Computed properties of CoPtCu4 (R-3m)

This crystal was modelled from CoNiCu4 (R-3m; itself made from NiSi2 by substitution) by replacing Ni by Pt.

Structure relaxed by PBEsol in the program VASP. Also run on that structure: r2SCAN (VASP). Relaxed separately: the machine-learned potential MACE-MPA-0.

Computing times, on virtual CPUs of a shared server
Method | k-points | One run
PBEsol (VASP) | 10×10×10 | 2.3 min on 8 CPUs
r2SCAN (VASP) | 10×10×10 | 5.7 min on 16 CPUs
MACE-MPA-0 | n/a | under 1 s on 1 CPU
One run is the wall time to compute the 6-atom cell from scratch, at fixed geometry with those k-points, plus any analysis of its bands, orbitals and charges, which differs between methods.

A machine-learned potential finds that this structure, once disturbed, distorts and gains at least 402 meV per atom. The density of states is a broadened average over interpolated bands, and can be 20% or more from the value at the Fermi level itself. The spins were started parallel, and another order may lie lower.

The crystal is trigonal (R-3m). Its primitive cell in fractional coordinates:
a, b, c = 3.84, 3.84, 7.104 Å; α, β, γ = 105.68°, 105.68°, 60°
Co 0 0 0
Pt 0.5 0.5 0.5
Cu 0.3748 0.3748 0.1243
Cu 0.114 0.114 0.342
Cu 0.886 0.886 0.658
Cu 0.6252 0.6252 0.8757

At 0 K, MACE-MPA-0 finds almost no stiffness against one strain. In PBEsol it is unstable against its elements.

Property | Method and value
Formation energy (eV/atom) | PBEsol gives 0.551, MACE-MPA-0 gives 0.481
Spin moment per atom (μB) | PBEsol gives 0.28, r2SCAN gives 0.35
Volume per atom (Å³) | PBEsol gives 14.36, MACE-MPA-0 gives 15.54
Density of states at E_F (states/eV per atom) | PBEsol gives 1.11, r2SCAN gives 0.43

It has no band gap in PBEsol, and the states at the Fermi level are mainly Co d and Cu d. The force field EAM has no result, as its cell changes shape by over a third as it relaxes.